Relaxed structures: W2MoSi6

One point defect at a time was put into W2MoSi6: Mo vacancy; W vacancy. The perfect cell has 36 atoms. Its lattice was held, and the atoms relaxed.

A neutral W vacancy in W2MoSi6 (C222), 36-atom cell, relaxed in PBEsol (VASP):
{"group": "C2", "cell": {"a": 9.152, "b": 13.186, "c": 9.159, "beta": 119.98}, "sites": [["Mo", "4c", 0.2493, 0.9983, 0.7509], ["Mo", "4c", 0.2497, 0.5005, 0.7531], ["Si", "4c", 0.0788, 0.4994, 0.9124], ["Si", "4c", 0.0806, 0.3267, 0.1594], ["Si", "4c", 0.0812, 0.0075, 0.9218], ["Si", "4c", 0.0812, 0.8341, 0.1704], ["Si", "4c", 0.0814, 0.9986, 0.4124], ["Si", "4c", 0.0816, 0.8331, 0.6687], ["Si", "4c", 0.0819, 0.5008, 0.4095], ["Si", "4c", 0.0828, 0.3346, 0.6675], ["Si", "4c", 0.1566, 0.1638, 0.3246], ["Si", "4c", 0.1574, 0.1688, 0.8331], ["Si", "4c", 0.1652, 0.6664, 0.3315], ["Si", "4c", 0.1695, 0.6664, 0.8359], ["W", "2a", 0, 0.6674, 0], ["W", "2b", 0, 0.1658, 0.5], ["W", "2b", 0, 0.666, 0.5], ["W", "4c", 0.2479, 0.3334, 0.4974], ["W", "4c", 0.2488, 0.8348, 0.9969]]}
